Relaxed structures: CuInSSe

In CuInSSe, every In atom was replaced by B, Ga or Tl. Each began in the structure of CuInSSe, and the atoms and the lattice relaxed within its symmetry.

CuInSSe (I212121), relaxed in r2SCAN:
{"group": "I2_12_12_1", "cell": {"a": 5.653, "b": 5.662, "c": 11.412}, "sites": [["Cu", "4c", 0, 0.25, 0.6398], ["In", "4c", 0, 0.25, 0.1275], ["S", "4a", 0.2273, 0, 0.75], ["Se", "4b", 0.25, 0.4639, 0.5]]}

CuInSSe (I212121), relaxed in r2SCAN+D4:
{"group": "I2_12_12_1", "cell": {"a": 5.63, "b": 5.64, "c": 11.367}, "sites": [["Cu", "4c", 0, 0.25, 0.6398], ["In", "4c", 0, 0.25, 0.1275], ["S", "4a", 0.227, 0, 0.75], ["Se", "4b", 0.25, 0.4634, 0.5]]}

CuBSSe (I212121), relaxed in r2SCAN:
{"group": "I2_12_12_1", "cell": {"a": 5.033, "b": 5.236, "c": 9.354}, "sites": [["B", "4c", 0, 0.25, 0.6181], ["Cu", "4c", 0, 0.25, 0.1079], ["S", "4b", 0.25, 0.0591, 0.5], ["Se", "4a", 0.2095, 0.5, 0.75]]}

CuBSSe (I212121), relaxed in r2SCAN+D4:
{"group": "I2_12_12_1", "cell": {"a": 5.011, "b": 5.217, "c": 9.318}, "sites": [["B", "4c", 0, 0.25, 0.6182], ["Cu", "4c", 0, 0.25, 0.1076], ["S", "4b", 0.25, 0.0589, 0.5], ["Se", "4a", 0.2099, 0.5, 0.75]]}

CuGaSSe (I212121), relaxed in r2SCAN:
{"group": "I2_12_12_1", "cell": {"a": 5.437, "b": 5.476, "c": 10.822}, "sites": [["Cu", "4c", 0, 0.25, 0.1101], ["Ga", "4c", 0, 0.25, 0.6216], ["S", "4b", 0.25, 0.005, 0.5], ["Se", "4a", 0.2406, 0.5, 0.25]]}

CuGaSSe (I212121), relaxed in PBEsol:
{"group": "I2_12_12_1", "cell": {"a": 5.401, "b": 5.433, "c": 10.798}, "sites": [["Cu", "4c", 0, 0.25, 0.1102], ["Ga", "4c", 0, 0.25, 0.6216], ["S", "4b", 0.25, 0.0004, 0.5], ["Se", "4a", 0.2359, 0.5, 0.25]]}

CuGaSSe (I212121), relaxed in r2SCAN+D4:
{"group": "I2_12_12_1", "cell": {"a": 5.413, "b": 5.453, "c": 10.776}, "sites": [["Cu", "4c", 0, 0.25, 0.11], ["Ga", "4c", 0, 0.25, 0.6216], ["S", "4b", 0.25, 0.0047, 0.5], ["Se", "4a", 0.2401, 0.5, 0.25]]}

CuTlSSe (I212121), relaxed in PBEsol:
{"group": "I2_12_12_1", "cell": {"a": 5.697, "b": 5.713, "c": 11.495}, "sites": [["Cu", "4c", 0, 0.25, 0.111], ["S", "4b", 0.25, 0.0431, 0], ["Se", "4a", 0.1935, 0.5, 0.25], ["Tl", "4c", 0, 0.25, 0.6235]]}

CuTlSSe (I212121), relaxed in r2SCAN+D4:
{"group": "I2_12_12_1", "cell": {"a": 5.721, "b": 5.74, "c": 11.517}, "sites": [["Cu", "4c", 0, 0.25, 0.111], ["S", "4b", 0.25, 0.0408, 0], ["Se", "4a", 0.1969, 0.5, 0.25], ["Tl", "4c", 0, 0.25, 0.6234]]}

CuGaSSe (I212121), held on the lattice of CuInSSe, relaxed in r2SCAN:
{"group": "I2_12_12_1", "cell": {"a": 5.653, "b": 5.662, "c": 11.413}, "sites": [["Cu", "4c", 0, 0.25, 0.6396], ["Ga", "4c", 0, 0.25, 0.1286], ["S", "4a", 0.242, 0, 0.25], ["Se", "4b", 0.25, 0.4963, 0.5]]}

CuGaSSe (I212121), held on the lattice of CuInSSe, relaxed in PBEsol:
{"group": "I2_12_12_1", "cell": {"a": 5.611, "b": 5.622, "c": 11.336}, "sites": [["Cu", "4c", 0, 0.25, 0.6394], ["Ga", "4c", 0, 0.25, 0.1286], ["S", "4a", 0.2491, 0, 0.25], ["Se", "4b", 0.25, 0.4898, 0.5]]}

CuGaSSe (I212121), held on the lattice of CuInSSe, relaxed in r2SCAN+D4:
{"group": "I2_12_12_1", "cell": {"a": 5.63, "b": 5.64, "c": 11.368}, "sites": [["Cu", "4c", 0, 0.25, 0.6396], ["Ga", "4c", 0, 0.25, 0.1286], ["S", "4a", 0.2424, 0, 0.25], ["Se", "4b", 0.25, 0.4958, 0.5]]}
